Relaxed structures: ZrAuCu4

In ZrAuCu4, every Au atom was replaced by Ni, Zn, Pd or Ag. Each began in the structure of ZrAuCu4, and the atoms and the lattice relaxed within its symmetry.

ZrAuCu4 (F-43m), relaxed in r2SCAN+rVV10 (our DFT code):
{"group": "F-43m", "cell": {"a": 6.892}, "sites": [["Au", "4d", 0.25, 0.25, 0.75], ["Cu", "16e", 0.1246, 0.1246, 0.3754], ["Zr", "4a", 0, 0, 0]]}

ZrAuCu4 (F-43m), relaxed in OFR2 (VASP):
{"group": "F-43m", "cell": {"a": 6.888}, "sites": [["Au", "4c", 0.25, 0.25, 0.25], ["Cu", "16e", 0.1247, 0.1247, 0.6247], ["Zr", "4a", 0, 0, 0]]}

ZrNiCu4 (F-43m), relaxed in AM05 (VASP):
{"group": "F-43m", "cell": {"a": 6.746}, "sites": [["Cu", "16e", 0.1241, 0.1241, 0.3759], ["Ni", "4d", 0.25, 0.25, 0.75], ["Zr", "4a", 0, 0, 0]]}

ZrNiCu4 (F-43m), relaxed in OFR2 (VASP):
{"group": "F-43m", "cell": {"a": 6.747}, "sites": [["Cu", "16e", 0.1241, 0.1241, 0.6241], ["Ni", "4c", 0.25, 0.25, 0.25], ["Zr", "4a", 0, 0, 0]]}

ZrZnCu4 (F-43m), relaxed in AM05 (VASP):
{"group": "F-43m", "cell": {"a": 6.848}, "sites": [["Cu", "16e", 0.1245, 0.1245, 0.3755], ["Zn", "4d", 0.25, 0.25, 0.75], ["Zr", "4a", 0, 0, 0]]}

ZrZnCu4 (F-43m), relaxed in OFR2 (VASP):
{"group": "F-43m", "cell": {"a": 6.847}, "sites": [["Cu", "16e", 0.1245, 0.1245, 0.6245], ["Zn", "4c", 0.25, 0.25, 0.25], ["Zr", "4a", 0, 0, 0]]}

ZrPdCu4 (F-43m), relaxed in PBEsol (our DFT code):
{"group": "F-43m", "cell": {"a": 6.824}, "sites": [["Cu", "16e", 0.1244, 0.1244, 0.3756], ["Pd", "4d", 0.25, 0.25, 0.75], ["Zr", "4a", 0, 0, 0]]}

ZrPdCu4 (F-43m), relaxed in AM05 (VASP):
{"group": "F-43m", "cell": {"a": 6.825}, "sites": [["Cu", "16e", 0.1244, 0.1244, 0.3756], ["Pd", "4d", 0.25, 0.25, 0.75], ["Zr", "4a", 0, 0, 0]]}

ZrPdCu4 (F-43m), relaxed in r2SCAN+rVV10 (our DFT code):
{"group": "F-43m", "cell": {"a": 6.836}, "sites": [["Cu", "16e", 0.1243, 0.1243, 0.3757], ["Pd", "4d", 0.25, 0.25, 0.75], ["Zr", "4a", 0, 0, 0]]}

ZrPdCu4 (F-43m), relaxed in OFR2 (VASP):
{"group": "F-43m", "cell": {"a": 6.831}, "sites": [["Cu", "16e", 0.1244, 0.1244, 0.3756], ["Pd", "4d", 0.25, 0.25, 0.75], ["Zr", "4a", 0, 0, 0]]}

ZrPdCu4 (F-43m), relaxed in HSE06 (our DFT code):
{"group": "F-43m", "cell": {"a": 6.905}, "sites": [["Cu", "16e", 0.1242, 0.1242, 0.3758], ["Pd", "4d", 0.25, 0.25, 0.75], ["Zr", "4a", 0, 0, 0]]}

ZrAgCu4 (F-43m), relaxed in AM05 (VASP):
{"group": "F-43m", "cell": {"a": 6.895}, "sites": [["Ag", "4d", 0.25, 0.25, 0.75], ["Cu", "16e", 0.1245, 0.1245, 0.3755], ["Zr", "4a", 0, 0, 0]]}

ZrAgCu4 (F-43m), relaxed in r2SCAN+rVV10 (our DFT code):
{"group": "F-43m", "cell": {"a": 6.906}, "sites": [["Ag", "4c", 0.25, 0.25, 0.25], ["Cu", "16e", 0.1245, 0.1245, 0.6245], ["Zr", "4a", 0, 0, 0]]}

ZrAgCu4 (F-43m), relaxed in OFR2 (VASP):
{"group": "F-43m", "cell": {"a": 6.901}, "sites": [["Ag", "4d", 0.25, 0.25, 0.75], ["Cu", "16e", 0.1245, 0.1245, 0.3755], ["Zr", "4a", 0, 0, 0]]}

ZrZnCu4 (F-43m), held on the lattice of ZrAuCu4, relaxed in r2SCAN (our DFT code):
{"group": "F-43m", "cell": {"a": 6.92}, "sites": [["Cu", "16e", 0.1245, 0.1245, 0.3755], ["Zn", "4d", 0.25, 0.25, 0.75], ["Zr", "4a", 0, 0, 0]]}

ZrZnCu4 (F-43m), held on the lattice of ZrAuCu4, relaxed in PBEsol (our DFT code):
{"group": "F-43m", "cell": {"a": 6.88}, "sites": [["Cu", "16e", 0.1245, 0.1245, 0.3755], ["Zn", "4d", 0.25, 0.25, 0.75], ["Zr", "4a", 0, 0, 0]]}

ZrZnCu4 (F-43m), held on the lattice of ZrAuCu4, relaxed in AM05 (VASP):
{"group": "F-43m", "cell": {"a": 6.88}, "sites": [["Cu", "16e", 0.1246, 0.1246, 0.6246], ["Zn", "4c", 0.25, 0.25, 0.25], ["Zr", "4a", 0, 0, 0]]}

ZrZnCu4 (F-43m), held on the lattice of ZrAuCu4, relaxed in r2SCAN+rVV10 (our DFT code):
{"group": "F-43m", "cell": {"a": 6.892}, "sites": [["Cu", "16e", 0.1245, 0.1245, 0.6245], ["Zn", "4c", 0.25, 0.25, 0.25], ["Zr", "4a", 0, 0, 0]]}

ZrZnCu4 (F-43m), held on the lattice of ZrAuCu4, relaxed in OFR2 (VASP):
{"group": "F-43m", "cell": {"a": 6.887}, "sites": [["Cu", "16e", 0.1245, 0.1245, 0.3755], ["Zn", "4d", 0.25, 0.25, 0.75], ["Zr", "4a", 0, 0, 0]]}

ZrZnCu4 (F-43m), held on the lattice of ZrAuCu4, relaxed in HSE06 (our DFT code):
{"group": "F-43m", "cell": {"a": 6.962}, "sites": [["Cu", "16e", 0.1245, 0.1245, 0.3755], ["Zn", "4d", 0.25, 0.25, 0.75], ["Zr", "4a", 0, 0, 0]]}
